Crystal record: BaScV2O6 (P-1)

The starting structure is that of BaYMn2O6 (C2/m), with Mn replaced by V, and Y replaced by Sc.

VASP relaxed the atoms and the lattice in PBE+U, with PBE PAW potentials (O, Sc_sv, V_pv, Ba_sv_GW), a 520 eV cutoff, Gaussian smearing of 0.05 eV, U = 3.25 eV on V d and 4×4×3 k-points along the computed cell's own vectors. r2SCAN was run once at that geometry, with no U, from the same starting spins. The spins are collinear and spin–orbit coupling is left out, so no moment has an orbital part. An atom's moment is the part within a sphere round it, so the atoms' moments needn't add up to the cell's. In a test, such moments on V to Ni lay typically 0.2 to 0.4 μB from measured ordered moments. In a test, a search of spin orders like the one below ended with antiparallel spins for three in four known antiferromagnets, and with parallel ones for seven in eight ferromagnets.

Computing times, on virtual CPUs of a shared server
Method | k-points | Work | Runs | Total CPU time
PBE+U (VASP) | 4×4×3 | 1 cell of 20 atoms, relaxed | 40 | 27 h
r2SCAN (VASP) | 4×4×3 | 1 cell of 20 atoms, fixed geometry | 1 | 74 min
A total includes any relaxation, mostly from another method's geometry, and further runs for band edges, spin states, other properties or references, whose cells and meshes can differ.

The PBE+U formation energy is against the pure elements, each relaxed by the same method but with no U on V. It includes the fitted corrections of Wang et al. (2021) that the Materials Project uses: −0.687 eV for each O and −1.700 eV for each V. In a test on known compounds, such values lay typically 0.05 eV per atom from measured enthalpies, and over 0.18 in one case of ten. It doesn't show whether the crystal is stable against other compounds.

The crystal is triclinic (P-1). Its 20-atom cell in extended XYZ format, in Å:
20
Lattice="4.0889 -4.0063 0.0639 3.9059 3.813 0.0264 0.0164 -0.0385 7.8841" pbc="T T T"
O 0.215 -0.018 1.847
O 7.8 -0.23 6.112
O 4.237 2.391 3.968
O 3.878 1.625 7.911
O 4.642 -0.357 5.518
O 5.837 1.641 1.96
O 3.777 -2.639 3.991
O 4.153 -1.911 7.932
O 2.178 -1.889 5.999
O 5.901 -1.729 2.628
O 3.373 0.109 2.441
O 2.114 1.481 5.331
Sc 6.445 -0.561 4.343
Sc 1.57 0.313 3.616
V 3.98 1.853 2.068
V 4.159 1.723 5.871
V 4.035 -2.101 5.891
V 3.856 -1.971 2.089
Ba 1.959 -0.072 7.817
Ba 6.056 -0.176 0.142

Spin moments in μB, in the same order of atoms:
PBE+U: −0.02 −0.02 −0.01 −0.01 −0.04 −0.04 −0.01 −0.01 −0.04 0.00 −0.04 0.00 0.02 0.02 1.09 1.85 1.09 1.85 0.00 0.00
r2SCAN: −0.02 −0.02 0.00 −0.02 −0.04 −0.08 0.00 −0.02 −0.08 0.00 −0.04 0.00 0.02 0.02 1.17 1.75 1.17 1.75 0.00 0.00

Net spin moment of the 20-atom cell: PBE+U gives 6.00 μB, r2SCAN gives 6.00 μB
Formation energy: PBE+U gives −2.966 eV/atom
Volume: PBE+U gives 12.31 Å³ per atom

In PBE+U the state given has parallel spins, and a gap at the computed k-points. Its spins started with sizes of 3 μB on V. The crystal was first relaxed from a start with parallel spins, and two other patterns of signs were then tried at that geometry. The first state was taken further. The nearest other had antiparallel spins that cancel, and lay 8 meV per atom of V above it. So small a difference leaves the true order open. While the symmetry was kept, the lowest of these states had partly filled d levels and no gap. So it was relaxed again with no symmetry, which lets the d orbitals fill otherwise. That lowered it by 33 meV per atom, and gave the structure and values here. The orders weren't compared again. Any distortions of under 0.02 Å were then averaged out. The crystal started in the space group C2/m and ended in P-1. That change may belong to this one state at 0 K, and need not be seen in a sample.